AuInGeS4 (I-4)

This crystal was built from AgInGeSe4 (I-4) by replacing Ag by Au, then replacing Se by S.

Method
PBEsol: plane-wave DFT (Quantum ESPRESSO), gave the structure
HSE06: hybrid DFT (VASP), at the PBEsol geometry
SevenNet-l3i5: machine-learned potential, relaxed for itself
r2SCAN: meta-GGA DFT (VASP), at the PBEsol geometry

Computing times, on virtual CPUs of a shared Intel Xeon server
Method | k-points | One run
PBEsol (Quantum ESPRESSO) | 6×6×6 | 2.5 min on 4 CPUs
r2SCAN (VASP) | 6×6×6 | not given
MS0 (VASP) | 6×6×6 | not given
HSE06 (VASP) | 4×4×4 | not given
SevenNet-l3i5 | n/a | under 1 s on 1 CPU
One run is the wall time to compute the 7-atom cell from scratch, at fixed geometry with those k-points, plus any analysis of its bands, orbitals and charges, which differs between methods.

The formation energy's elemental references include the S8 molecule.

Structure
The crystal is tetragonal (I-4). Its primitive cell in JSON:
{"lattice_angstrom": [[-2.7052, 2.7052, 5.2876], [2.7052, -2.7052, 5.2876], [2.7052, 2.7052, -5.2876]], "species": ["Ge", "S", "S", "S", "S", "Au", "In"], "fractional": [[0.5, 0.5, 0.0], [0.426, 0.8882, 0.0562], [0.1118, 0.168, 0.5377], [0.832, 0.3697, 0.9438], [0.6303, 0.574, 0.4623], [0.0, 0.0, 0.0], [0.25, 0.75, 0.5]]}

In has 4 S at 2.49 Å; Ge has 4 S at 2.24 Å; Au has 4 S at 2.48 Å.

Properties
Property | Method and value
Band gap (eV) | PBEsol gives 0.98, HSE06 gives 2.07, r2SCAN gives 1.44
Formation energy (eV/atom) | PBEsol gives −0.341, SevenNet-l3i5 gives −0.281
Volume per atom (Å³) | PBEsol gives 22.11, SevenNet-l3i5 gives 23.75
Harmonic-mean electron mass (m_e) | r2SCAN gives 0.190

In PBEsol the gap is direct; the valence edge is mainly S p and Au d.

Stability
At 0 K, SevenNet-l3i5 finds it unstable, with imaginary vibration at the zone centre (down to 29i cm⁻¹).